Crystal record: Ta3Nb (Cmcm)

The starting structure is a calculated one from the Alexandria database (agm005542565).

Structure relaxed by r2SCAN in our DFT code. Relaxed separately: PBEsol (our DFT code).

Computing times, on virtual CPUs of a shared AMD EPYC server
Method | k-points | One run
r2SCAN (our DFT code) | 7×7×8 | 57 s on 1 CPU
PBEsol (our DFT code) | 7×7×8 | 42 s on 1 CPU
r2SCAN-L (VASP) | 7×7×8 | not given
r2SCAN+D3(BJ)-ATM+SOC (our DFT code) | 7×7×8 | 84 s on 2 CPUs
HSE06 (our DFT code) | 6×6×7 | 52 s on 6 CPUs
PBEsol+DMFT (w2dynamics) | 8×6×6 | not given
One run is the wall time to compute the 8-atom cell from scratch, at fixed geometry with those k-points, plus any analysis of its bands, orbitals and charges, which differs between methods. DMFT's k-points and times are for primitive cells, which can have fewer atoms, and one run covers its bands and all the iterations of its loop.

The resistivity is only the part that phonons cause in a perfect, ordered crystal, by the Boltzmann equation with harmonic phonons and no thermal expansion. In tests, half of 74 compounds measured 1.1 to 2 times r2SCAN's value, or 1.2 to 2.1 times PBEsol's, in part from their defects. A quarter measured more, carbides often several times as much, and a few about a third less than was computed. Spin-orbit coupling is left out, and can matter with Ta: in tests with Ta, W, Re, Ir and Pt, leaving it out put the resistivity 4 to 36% low. With a mean free path under about 3 nm a real metal's resistivity begins to saturate. That is left out, and may be why PBEsol puts titanium's and vanadium's about 25% high. Vanadium's is 60% high in r2SCAN, which makes its coupling too strong. The mean over directions is the inverse of the mean conductivity, and is near a polycrystal's value.

Method | Formation energy (eV/atom) | Volume per atom (Å³) | Resistivity from phonons at 300 K (mean over directions), in μΩ cm | Bulk modulus (GPa)
r2SCAN | 0.001 | 18.05 | 21.04 | n/a
PBEsol | 0.001 | 17.66 | 17.70 | 201

It has no band gap in r2SCAN, and the states at the Fermi level are mainly Ta d and Nb d. It has none in HSE06 either. Dynamical mean-field theory (PBEsol+DMFT in w2dynamics; U = 3 eV and J = 0.48 eV on Nb d) describes the paramagnet at 600 K. Such results depend on U and J. The paramagnet is a Fermi liquid. It has a mass enhancement of 1.0 and no large unscreened d moment.

At 0 K, r2SCAN finds no imaginary vibration in a supercell of 96 atoms.

The crystal is orthorhombic (Cmcm). Its primitive cell in POSCAR format:
Ta3Nb
1.0
3.3126 -4.6651 0
3.3126 4.6651 0
0 0 4.6721
Nb Ta
2 6
Direct
0.372 0.628 0.75
0.628 0.372 0.25
0.8791 0.1209 0.75
0.1209 0.8791 0.25
0.8722 0.6215 0.75
0.1278 0.3785 0.25
0.6215 0.8722 0.25
0.3785 0.1278 0.75